Relaxed structures: MnTiO3

One point defect at a time was put into MnTiO3: Ti vacancy; Mn vacancy; Ti-on-Mn antisite. The perfect cell has 40 atoms. Its lattice was held, and the atoms relaxed.

A neutral Ti vacancy in MnTiO3 (R-3), 40-atom cell, spin-polarized, relaxed in PBEsol (VASP):
{"group": "R3", "cell": {"a": 10.155, "c": 14.092}, "sites": [["Mn", "3a", 0, 0, 0.3379], ["Mn", "3a", 0, 0, 0.6422], ["Mn", "9b", 0.0006, 0.5014, 0.3569], ["Mn", "9b", 0.0027, 0.5041, 0.6534], ["O", "9b", 0.0034, 0.6856, 0.5749], ["O", "9b", 0.0075, 0.186, 0.5769], ["O", "9b", 0.014, 0.3383, 0.0909], ["O", "9b", 0.0308, 0.8253, 0.0771], ["O", "9b", 0.1608, 0.1462, 0.7572], ["O", "9b", 0.1661, 0.671, 0.0777], ["O", "9b", 0.167, 0.0068, 0.2571], ["O", "9b", 0.1704, 0.4937, 0.5827], ["Ti", "3a", 0, 0, 0.8571], ["Ti", "9b", 0.0092, 0.5082, 0.1467], ["Ti", "9b", 0.0205, 0.5026, 0.8537]]}

A neutral Mn vacancy in MnTiO3 (R-3), 40-atom cell, spin-polarized, relaxed in PBEsol (VASP):
{"group": "R3", "cell": {"a": 10.155, "c": 14.092}, "sites": [["Mn", "3a", 0, 0, 0.6445], ["Mn", "9b", 0.1672, 0.8289, 0.6905], ["Mn", "9b", 0.1715, 0.3459, 0.9843], ["O", "9b", 0.0011, 0.6635, 0.2508], ["O", "9b", 0.01, 0.1857, 0.5775], ["O", "9b", 0.025, 0.3503, 0.0792], ["O", "9b", 0.0262, 0.8499, 0.085], ["O", "9b", 0.1433, 0.6775, 0.0935], ["O", "9b", 0.1567, 0.1477, 0.7538], ["O", "9b", 0.1636, 0.0034, 0.237], ["O", "9b", 0.1754, 0.49, 0.5781], ["Ti", "3a", 0, 0, 0.1545], ["Ti", "3a", 0, 0, 0.8549], ["Ti", "9b", 0.1639, 0.8302, 0.1879], ["Ti", "9b", 0.1657, 0.3335, 0.479]]}

A neutral Ti-on-Mn antisite in MnTiO3 (R-3), 40-atom cell, spin-polarized, relaxed in PBEsol (VASP):
{"group": "R3", "cell": {"a": 10.155, "c": 14.092}, "sites": [["Mn", "3a", 0, 0, 0.6424], ["Mn", "9b", 0.0006, 0.501, 0.3557], ["Mn", "9b", 0.0035, 0.502, 0.6447], ["O", "9b", 0.0081, 0.6846, 0.5774], ["O", "9b", 0.0094, 0.1859, 0.5789], ["O", "9b", 0.012, 0.1573, 0.2508], ["O", "9b", 0.0167, 0.3403, 0.0893], ["O", "9b", 0.0189, 0.843, 0.0879], ["O", "9b", 0.1598, 0.1484, 0.7538], ["O", "9b", 0.1651, 0.6746, 0.0863], ["O", "9b", 0.1753, 0.0193, 0.9114], ["Ti", "3a", 0, 0, 0.1492], ["Ti", "3a", 0, 0, 0.3493], ["Ti", "3a", 0, 0, 0.8513], ["Ti", "9b", 0.0006, 0.4993, 0.1477], ["Ti", "9b", 0.0008, 0.5002, 0.852]]}
